Computed properties of V2RhPt (P4/mmm)

V2RhPt was derived from V2IrPt (P4/mmm) by replacing Ir by Rh.

Our DFT code relaxed the cell in PBEsol, with our DFT code's soft PAW datasets, plane waves to 420 eV, Gaussian smearing of 0.1 eV. A copy was also relaxed with the machine-learned potential PET-OMat-S.

Computing times, on virtual CPUs of a shared AMD EPYC server
Method | k-points | One run
PBEsol (our DFT code) | 14×14×5 | 19 s on 1 CPU
r2SCAN (our DFT code) | 14×14×5 | 34 s on 1 CPU
HSE06 (our DFT code) | 11×11×4 | 83 s on 2 CPUs
HSE12s+SOC (our DFT code) | 11×11×4 | 7.6 min on 8 CPUs
PET-OMat-S | n/a | under 1 s on 1 CPU
One run is the wall time to compute the 4-atom cell from scratch, at fixed geometry with those k-points, plus any analysis of its bands, orbitals and charges, which differs between methods.

The plasma energy is the unscreened one, from the bands' slopes on the Fermi surface, which was sampled on a fine grid of its own, and not on the k-mesh. It is not the plasmon's energy, which is shifted by transitions between bands. Among metals that have been measured, Drude fits to optical data mostly come within 10% of such values for simple and noble metals. They are up to about 40% lower for transition metals and their compounds, and lower still for strongly correlated ones. The mean over directions is a root mean square. Spin-orbit coupling can matter with Pt: in tests on metals with 5d elements, it lowered the plasma energy by 5% typically and 17% at most. The resistivity is only the part that phonons cause in a perfect, ordered crystal, by the Boltzmann equation with harmonic phonons and no thermal expansion. In tests, half of 74 compounds measured 1.1 to 2 times r2SCAN's value, or 1.2 to 2.1 times PBEsol's, in part from their defects. A quarter measured more, carbides often several times as much, and a few about a third less than was computed. Spin-orbit coupling is left out, and can matter with Pt: in tests with Ta, W, Re, Ir and Pt, leaving it out put the resistivity 4 to 36% low. The mean over directions is the inverse of the mean conductivity, and is near a polycrystal's value.

Tetragonal, P4/mmm (No. 123), with a = 2.683 Å, c = 7.492 Å
V 2g (0, 0, 0.242)
Rh 1c (1/2, 1/2, 0)
Pt 1d (1/2, 1/2, 1/2)

At 0 K, PBEsol finds no imaginary vibration in a supercell of 200 atoms, though r2SCAN in our DFT code finds an imaginary vibration in a supercell of 576 atoms, which may only come from too few k-points.

Method | Formation energy (eV/atom) | Volume per atom (Å³) | Resistivity from phonons at 300 K (mean over directions), in μΩ cm | Drude plasma energy (mean over directions), in eV
PBEsol | −0.483 | 13.48 | 19.9 | 6.01
PET-OMat-S | −0.467 | 13.98 | n/a | n/a

It has no band gap in PBEsol, and the states at the Fermi level are mainly V d. It has none in HSE06 or HSE12s+SOC either. GAM in the program VASP disagrees on the formation energy, giving −0.340 eV/atom.